Relaxed structures: Ta2VRh

In Ta2VRh, one Ta atom in 16 was replaced by Sc, Ti or W. All runs used one cell of 32 atoms, in which the atoms and the lattice relaxed.

Ta2VRh (P42/mmc), relaxed in r2SCAN:
{"group": "P4_2/mmc", "cell": {"a": 5.068, "c": 4.955}, "sites": [["Rh", "2c", 0, 0.5, 0], ["Ta", "4j", 0, 0.251, 0.5], ["V", "2f", 0.5, 0.5, 0.25]]}

Ta2VRh (P42/mmc), relaxed in PBEsol:
{"group": "P4_2/mmc", "cell": {"a": 5.042, "c": 4.922}, "sites": [["Rh", "2c", 0, 0.5, 0], ["Ta", "4j", 0, 0.2511, 0.5], ["V", "2f", 0.5, 0.5, 0.25]]}

Ta2VRh (P42/mmc), relaxed in HSE12s:
{"group": "P4_2/mmc", "cell": {"a": 5.058, "c": 4.92}, "sites": [["Rh", "2c", 0, 0.5, 0], ["Ta", "4j", 0, 0.2504, 0.5], ["V", "2f", 0.5, 0.5, 0.25]]}

Ta2VRh (P42/mmc), relaxed in HSE06:
{"group": "P4_2/mmc", "cell": {"a": 5.062, "c": 4.932}, "sites": [["Rh", "2c", 0, 0.5, 0], ["Ta", "4j", 0, 0.2507, 0.5], ["V", "2f", 0.5, 0.5, 0.25]]}

Sc substituting for Ta in Ta2VRh (P42/mmc), 1 in 16, relaxed in r2SCAN:
{"group": "Imm2", "cell": {"a": 9.912, "b": 10.148, "c": 10.147}, "sites": [["Rh", "4c", 0.2489, 0.5, 0.7514], ["Rh", "4c", 0.2496, 0.5, 0.25], ["Rh", "4d", 0, 0.2507, 0.4998], ["Rh", "4d", 0, 0.2514, 0.9981], ["Sc", "2a", 0, 0, 0.127], ["Ta", "2a", 0, 0, 0.3764], ["Ta", "2a", 0, 0, 0.6247], ["Ta", "2a", 0, 0, 0.871], ["Ta", "2b", 0, 0.5, 0.1251], ["Ta", "2b", 0, 0.5, 0.3744], ["Ta", "2b", 0, 0.5, 0.6255], ["Ta", "2b", 0, 0.5, 0.8742], ["Ta", "8e", 0.2495, 0.1258, 0.0002], ["Ta", "8e", 0.2496, 0.1258, 0.5009], ["V", "8e", 0.1253, 0.2499, 0.7494], ["V", "8e", 0.1256, 0.252, 0.2503]]}

Sc substituting for Ta in Ta2VRh (P42/mmc), 1 in 16, relaxed in PBEsol:
{"group": "Imm2", "cell": {"a": 9.846, "b": 10.099, "c": 10.087}, "sites": [["Rh", "4c", 0.2487, 0.5, 0.7511], ["Rh", "4c", 0.2496, 0.5, 0.2502], ["Rh", "4d", 0, 0.2507, 0.4998], ["Rh", "4d", 0, 0.2516, 0.9983], ["Sc", "2a", 0, 0, 0.127], ["Ta", "2a", 0, 0, 0.3756], ["Ta", "2a", 0, 0, 0.6249], ["Ta", "2a", 0, 0, 0.8718], ["Ta", "2b", 0, 0.5, 0.1252], ["Ta", "2b", 0, 0.5, 0.3744], ["Ta", "2b", 0, 0.5, 0.6254], ["Ta", "2b", 0, 0.5, 0.8741], ["Ta", "8e", 0.2494, 0.1258, 0.5007], ["Ta", "8e", 0.2495, 0.1258, 0.0003], ["V", "8e", 0.1253, 0.2496, 0.7496], ["V", "8e", 0.1255, 0.2519, 0.2501]]}

Sc substituting for Ta in Ta2VRh (P42/mmc), 1 in 16, relaxed in HSE06:
{"group": "Imm2", "cell": {"a": 9.859, "b": 10.134, "c": 10.142}, "sites": [["Rh", "4c", 0.2491, 0.5, 0.7517], ["Rh", "4c", 0.2495, 0.5, 0.25], ["Rh", "4d", 0, 0.2508, 0.5], ["Rh", "4d", 0, 0.2516, 0.9976], ["Sc", "2a", 0, 0, 0.1267], ["Ta", "2a", 0, 0, 0.3766], ["Ta", "2a", 0, 0, 0.6242], ["Ta", "2a", 0, 0, 0.8702], ["Ta", "2b", 0, 0.5, 0.1247], ["Ta", "2b", 0, 0.5, 0.3746], ["Ta", "2b", 0, 0.5, 0.6253], ["Ta", "2b", 0, 0.5, 0.8743], ["Ta", "8e", 0.2492, 0.1256, 0.0002], ["Ta", "8e", 0.2497, 0.1257, 0.5012], ["V", "8e", 0.1252, 0.2517, 0.2502], ["V", "8e", 0.1253, 0.2502, 0.7496]]}

Ti substituting for Ta in Ta2VRh (P42/mmc), 1 in 16, relaxed in r2SCAN:
{"group": "Imm2", "cell": {"a": 9.901, "b": 10.137, "c": 10.097}, "sites": [["Rh", "4c", 0.2492, 0, 0.2498], ["Rh", "4c", 0.25, 0, 0.7504], ["Rh", "4d", 0, 0.25, 0.0002], ["Rh", "4d", 0, 0.2502, 0.4996], ["Ta", "2a", 0, 0, 0.3704], ["Ta", "2a", 0, 0, 0.6249], ["Ta", "2a", 0, 0, 0.8765], ["Ta", "2b", 0, 0.5, 0.1254], ["Ta", "2b", 0, 0.5, 0.3746], ["Ta", "2b", 0, 0.5, 0.6255], ["Ta", "2b", 0, 0.5, 0.8744], ["Ta", "8e", 0.2489, 0.1255, 0.001], ["Ta", "8e", 0.2494, 0.1257, 0.5002], ["Ti", "2a", 0, 0, 0.1251], ["V", "8e", 0.125, 0.2503, 0.2497], ["V", "8e", 0.1251, 0.2498, 0.7499]]}

Ti substituting for Ta in Ta2VRh (P42/mmc), 1 in 16, relaxed in PBEsol:
{"group": "Imm2", "cell": {"a": 9.836, "b": 10.087, "c": 10.041}, "sites": [["Rh", "4c", 0.2492, 0, 0.2497], ["Rh", "4c", 0.2499, 0, 0.7504], ["Rh", "4d", 0, 0.2499, 0.0003], ["Rh", "4d", 0, 0.2502, 0.4995], ["Ta", "2a", 0, 0, 0.37], ["Ta", "2a", 0, 0, 0.6249], ["Ta", "2a", 0, 0, 0.8768], ["Ta", "2b", 0, 0.5, 0.1255], ["Ta", "2b", 0, 0.5, 0.3745], ["Ta", "2b", 0, 0.5, 0.6256], ["Ta", "2b", 0, 0.5, 0.8744], ["Ta", "8e", 0.2488, 0.1256, 0.0011], ["Ta", "8e", 0.2493, 0.1257, 0.5001], ["Ti", "2a", 0, 0, 0.1252], ["V", "8e", 0.1251, 0.2502, 0.2497], ["V", "8e", 0.1252, 0.2498, 0.75]]}

Ti substituting for Ta in Ta2VRh (P42/mmc), 1 in 16, relaxed in HSE06:
{"group": "Imm2", "cell": {"a": 9.85, "b": 10.125, "c": 10.085}, "sites": [["Rh", "4c", 0.2492, 0, 0.25], ["Rh", "4c", 0.25, 0, 0.7504], ["Rh", "4d", 0, 0.2502, 0.9999], ["Rh", "4d", 0, 0.2502, 0.4996], ["Ta", "2a", 0, 0, 0.37], ["Ta", "2a", 0, 0, 0.6245], ["Ta", "2a", 0, 0, 0.8766], ["Ta", "2b", 0, 0.5, 0.1252], ["Ta", "2b", 0, 0.5, 0.3747], ["Ta", "2b", 0, 0.5, 0.6253], ["Ta", "2b", 0, 0.5, 0.8745], ["Ta", "8e", 0.2487, 0.1253, 0.0012], ["Ta", "8e", 0.2493, 0.1255, 0.5004], ["Ti", "2a", 0, 0, 0.1245], ["V", "8e", 0.1247, 0.2502, 0.2497], ["V", "8e", 0.125, 0.2498, 0.75]]}

W substituting for Ta in Ta2VRh (P42/mmc), 1 in 16, relaxed in r2SCAN:
{"group": "Imm2", "cell": {"a": 9.895, "b": 10.125, "c": 10.121}, "sites": [["Rh", "4c", 0.2493, 0, 0.2507], ["Rh", "4c", 0.2497, 0, 0.7505], ["Rh", "4d", 0, 0.2496, 0.9998], ["Rh", "4d", 0, 0.2496, 0.4994], ["Ta", "2a", 0, 0, 0.3709], ["Ta", "2a", 0, 0, 0.6251], ["Ta", "2a", 0, 0, 0.8767], ["Ta", "2b", 0, 0.5, 0.1256], ["Ta", "2b", 0, 0.5, 0.3746], ["Ta", "2b", 0, 0.5, 0.6251], ["Ta", "2b", 0, 0.5, 0.8745], ["Ta", "8e", 0.249, 0.1252, 0.001], ["Ta", "8e", 0.2499, 0.1255, 0.5002], ["V", "8e", 0.1246, 0.2484, 0.2497], ["V", "8e", 0.1252, 0.25, 0.7498], ["W", "2a", 0, 0, 0.1239]]}

W substituting for Ta in Ta2VRh (P42/mmc), 1 in 16, relaxed in PBEsol:
{"group": "Imm2", "cell": {"a": 9.83, "b": 10.074, "c": 10.072}, "sites": [["Rh", "4c", 0.2493, 0, 0.2506], ["Rh", "4c", 0.2498, 0, 0.7505], ["Rh", "4d", 0, 0.2496, 0.9999], ["Rh", "4d", 0, 0.2497, 0.4994], ["Ta", "2a", 0, 0, 0.3711], ["Ta", "2a", 0, 0, 0.6251], ["Ta", "2a", 0, 0, 0.8765], ["Ta", "2b", 0, 0.5, 0.1256], ["Ta", "2b", 0, 0.5, 0.3746], ["Ta", "2b", 0, 0.5, 0.6252], ["Ta", "2b", 0, 0.5, 0.8745], ["Ta", "8e", 0.249, 0.1253, 0.0009], ["Ta", "8e", 0.2499, 0.1256, 0.5003], ["V", "8e", 0.1246, 0.2484, 0.2497], ["V", "8e", 0.1251, 0.25, 0.7497], ["W", "2a", 0, 0, 0.124]]}

W substituting for Ta in Ta2VRh (P42/mmc), 1 in 16, relaxed in HSE12s:
{"group": "Imm2", "cell": {"a": 9.825, "b": 10.103, "c": 10.097}, "sites": [["Rh", "4c", 0.2494, 0, 0.2509], ["Rh", "4c", 0.2495, 0, 0.7504], ["Rh", "4d", 0, 0.2496, 0.4995], ["Rh", "4d", 0, 0.2496, 0.9997], ["Ta", "2a", 0, 0, 0.3706], ["Ta", "2a", 0, 0, 0.6247], ["Ta", "2a", 0, 0, 0.8769], ["Ta", "2b", 0, 0.5, 0.1255], ["Ta", "2b", 0, 0.5, 0.3747], ["Ta", "2b", 0, 0.5, 0.6246], ["Ta", "2b", 0, 0.5, 0.8746], ["Ta", "8e", 0.2489, 0.1249, 0.0013], ["Ta", "8e", 0.2499, 0.1253, 0.5001], ["V", "8e", 0.1244, 0.2483, 0.2497], ["V", "8e", 0.1248, 0.2499, 0.7499], ["W", "2a", 0, 0, 0.1232]]}

W substituting for Ta in Ta2VRh (P42/mmc), 1 in 16, relaxed in HSE06:
{"group": "Imm2", "cell": {"a": 9.85, "b": 10.111, "c": 10.106}, "sites": [["Rh", "4c", 0.2495, 0, 0.2509], ["Rh", "4c", 0.2495, 0, 0.7504], ["Rh", "4d", 0, 0.2496, 0.4996], ["Rh", "4d", 0, 0.2496, 0.9996], ["Ta", "2a", 0, 0, 0.3707], ["Ta", "2a", 0, 0, 0.6249], ["Ta", "2a", 0, 0, 0.8767], ["Ta", "2b", 0, 0.5, 0.1256], ["Ta", "2b", 0, 0.5, 0.3746], ["Ta", "2b", 0, 0.5, 0.6248], ["Ta", "2b", 0, 0.5, 0.8745], ["Ta", "8e", 0.2489, 0.125, 0.0012], ["Ta", "8e", 0.2499, 0.1254, 0.5001], ["V", "8e", 0.1245, 0.2482, 0.2497], ["V", "8e", 0.1249, 0.25, 0.7499], ["W", "2a", 0, 0, 0.1235]]}
